Relaxed structures: TiNi4S4

In TiNi4S4, every Ti atom was replaced by Zr or Hf. Each began in the structure of TiNi4S4, and the atoms and the lattice relaxed within its symmetry.

TiNi4S4 (I-42m), relaxed in PBEsol (our DFT code):
{"group": "I-42m", "cell": {"a": 5.16, "c": 10.221}, "sites": [["Ni", "4c", 0, 0.5, 0], ["Ni", "4e", 0, 0, 0.2536], ["S", "8i", 0.2442, 0.2442, 0.6285], ["Ti", "2a", 0, 0, 0]]}

TiNi4S4 (I-42m), relaxed in AM05 (VASP):
{"group": "I-42m", "cell": {"a": 5.163, "c": 10.239}, "sites": [["Ni", "4c", 0, 0.5, 0], ["Ni", "4e", 0, 0, 0.2533], ["S", "8i", 0.2443, 0.2443, 0.6284], ["Ti", "2a", 0, 0, 0]]}

TiNi4S4 (I-42m), relaxed in MS1 (VASP):
{"group": "I-42m", "cell": {"a": 5.202, "c": 10.37}, "sites": [["Ni", "4c", 0, 0.5, 0], ["Ni", "4e", 0, 0, 0.2492], ["S", "8i", 0.2428, 0.2428, 0.6282], ["Ti", "2a", 0, 0, 0]]}

TiNi4S4 (I-42m), relaxed in HSE06 (our DFT code):
{"group": "I-42m", "cell": {"a": 5.191, "c": 10.313}, "sites": [["Ni", "4c", 0, 0.5, 0], ["Ni", "4e", 0, 0, 0.2572], ["S", "8i", 0.2488, 0.2488, 0.6281], ["Ti", "2a", 0, 0, 0]]}

TiNi4S4 (I-42m), relaxed in HSE12 (our DFT code):
{"group": "I-42m", "cell": {"a": 5.167, "c": 10.409}, "sites": [["Ni", "4c", 0, 0.5, 0], ["Ni", "4e", 0, 0, 0.2591], ["S", "8i", 0.2482, 0.2482, 0.1286], ["Ti", "2a", 0, 0, 0]]}

TiNi4S4 (I-42m), relaxed in LDA (SIESTA):
{"group": "I-42m", "cell": {"a": 5.116, "c": 10.165}, "sites": [["Ni", "4c", 0, 0.5, 0], ["Ni", "4e", 0, 0, 0.2518], ["S", "8i", 0.2429, 0.2429, 0.6285], ["Ti", "2a", 0, 0, 0]]}

ZrNi4S4 (I-42m), unstable to distortion according to a learned potential, relaxed in PBEsol (our DFT code):
{"group": "I-42m", "cell": {"a": 5.3, "c": 10.37}, "sites": [["Ni", "4c", 0, 0.5, 0], ["Ni", "4e", 0, 0, 0.2547], ["S", "8i", 0.2362, 0.2362, 0.631], ["Zr", "2a", 0, 0, 0]]}

ZrNi4S4 (I-42m), unstable to distortion according to a learned potential, relaxed in AM05 (VASP):
{"group": "I-42m", "cell": {"a": 5.303, "c": 10.383}, "sites": [["Ni", "4c", 0, 0.5, 0], ["Ni", "4e", 0, 0, 0.2547], ["S", "8i", 0.2366, 0.2366, 0.6309], ["Zr", "2a", 0, 0, 0]]}

ZrNi4S4 (I-42m), unstable to distortion according to a learned potential, relaxed in MS1 (VASP):
{"group": "I-42m", "cell": {"a": 5.335, "c": 10.548}, "sites": [["Ni", "4c", 0, 0.5, 0], ["Ni", "4e", 0, 0, 0.2512], ["S", "8i", 0.2365, 0.2365, 0.6308], ["Zr", "2a", 0, 0, 0]]}

ZrNi4S4 (I-42m), unstable to distortion according to a learned potential, relaxed in HSE06 (our DFT code):
{"group": "I-42m", "cell": {"a": 5.359, "c": 10.362}, "sites": [["Ni", "4c", 0, 0.5, 0], ["Ni", "4e", 0, 0, 0.2592], ["S", "8i", 0.2389, 0.2389, 0.63], ["Zr", "2a", 0, 0, 0]]}

ZrNi4S4 (I-42m), unstable to distortion according to a learned potential, relaxed in HSE12 (our DFT code):
{"group": "I-42m", "cell": {"a": 5.348, "c": 10.364}, "sites": [["Ni", "4c", 0, 0.5, 0], ["Ni", "4e", 0, 0, 0.2605], ["S", "8i", 0.24, 0.24, 0.6305], ["Zr", "2a", 0, 0, 0]]}

HfNi4S4 (I-42m), relaxed in PBEsol (our DFT code):
{"group": "I-42m", "cell": {"a": 5.276, "c": 10.366}, "sites": [["Hf", "2a", 0, 0, 0], ["Ni", "4c", 0, 0.5, 0], ["Ni", "4e", 0, 0, 0.2536], ["S", "8i", 0.2373, 0.2373, 0.6308]]}

HfNi4S4 (I-42m), relaxed in AM05 (VASP):
{"group": "I-42m", "cell": {"a": 5.276, "c": 10.379}, "sites": [["Hf", "2a", 0, 0, 0], ["Ni", "4c", 0, 0.5, 0], ["Ni", "4e", 0, 0, 0.2533], ["S", "8i", 0.2377, 0.2377, 0.6306]]}

HfNi4S4 (I-42m), relaxed in MS1 (VASP):
{"group": "I-42m", "cell": {"a": 5.302, "c": 10.524}, "sites": [["Hf", "2a", 0, 0, 0], ["Ni", "4c", 0, 0.5, 0], ["Ni", "4e", 0, 0, 0.2497], ["S", "8i", 0.2377, 0.2377, 0.6302]]}

HfNi4S4 (I-42m), relaxed in HSE06 (our DFT code):
{"group": "I-42m", "cell": {"a": 5.336, "c": 10.385}, "sites": [["Hf", "2a", 0, 0, 0], ["Ni", "4c", 0, 0.5, 0], ["Ni", "4e", 0, 0, 0.2579], ["S", "8i", 0.2402, 0.2402, 0.63]]}

HfNi4S4 (I-42m), relaxed in HSE12 (our DFT code):
{"group": "I-42m", "cell": {"a": 5.321, "c": 10.408}, "sites": [["Hf", "2a", 0, 0, 0], ["Ni", "4c", 0, 0.5, 0], ["Ni", "4e", 0, 0, 0.2589], ["S", "8i", 0.2413, 0.2413, 0.6305]]}

HfNi4S4 (I-42m), relaxed in LDA (SIESTA):
{"group": "I-42m", "cell": {"a": 5.217, "c": 10.346}, "sites": [["Hf", "2a", 0, 0, 0], ["Ni", "4c", 0, 0.5, 0], ["Ni", "4e", 0, 0, 0.2501], ["S", "8i", 0.2358, 0.2358, 0.631]]}
